Crystal record: Ba4PoTe3 (Pm-3m)

This crystal was built from BaPo (Fm-3m) by replacing 75% of the Po by Te in an ordered pattern.

The DFT code relaxed the cell in r2SCAN, with the DFT code's soft PAW datasets, plane waves to 600 eV, Gaussian smearing of 0.02 eV. A copy was also relaxed with the hybrid HSE06 and PBEsol.

Computing times, on virtual CPUs of a shared AMD EPYC server
Method | k-points | One run
r2SCAN | 3×3×3 | 27 s on 1 CPU
PBEsol | 3×3×3 | 20 s on 1 CPU
HSE06 | 2×2×2 | 33 s on 2 CPUs
One run is the wall time to compute the 8-atom cell from scratch, at fixed geometry with those k-points, plus any analysis of its bands, orbitals and charges, which differs between methods. Semilocal runs correct the energies, forces and stresses of HSE06 for a coarse k-mesh, and a single run's time leaves them out.

Spin-orbit coupling is left out of the properties listed below, though the crystal holds Te. Spin-orbit coupling splits the 6p bands of Po by 2 eV or more, so the gaps, masses and densities of states of a method without it are rough. The HSE06 k-mesh is coarse, which can put its gap about 0.05 eV off.

The crystal is cubic (Pm-3m). Its primitive cell in JSON:
{"lattice_angstrom": [[0.0, 0.0, 7.1013], [7.1013, 0.0, 0.0], [0.0, 7.1013, 0.0]], "species": ["Ba", "Ba", "Ba", "Ba", "Te", "Te", "Te", "Po"], "fractional": [[0.0, 0.0, 0.0], [0.0, 0.5, 0.5], [0.5, 0.0, 0.5], [0.5, 0.5, 0.0], [0.5, 0.5, 0.5], [0.5, 0.0, 0.0], [0.0, 0.5, 0.0], [0.0, 0.0, 0.5]]}

Property | r2SCAN | HSE06 | PBEsol
Band gap (eV) | 1.94 | 2.23 | 1.41
Formation energy (eV/atom) | −2.056 | −1.993 | −1.727
Volume per atom (Å³) | 44.76 | 44.36 | 42.51
Mean static permittivity | 12.0 | n/a | 13.5
Bulk modulus (GPa) | n/a | 29 | 31

In r2SCAN the gap is direct in this ordered cell; the valence edge is mainly Te p and Po p; the conduction edge is mainly Ba d.

At 0 K, r2SCAN finds no imaginary vibration at the zone centre.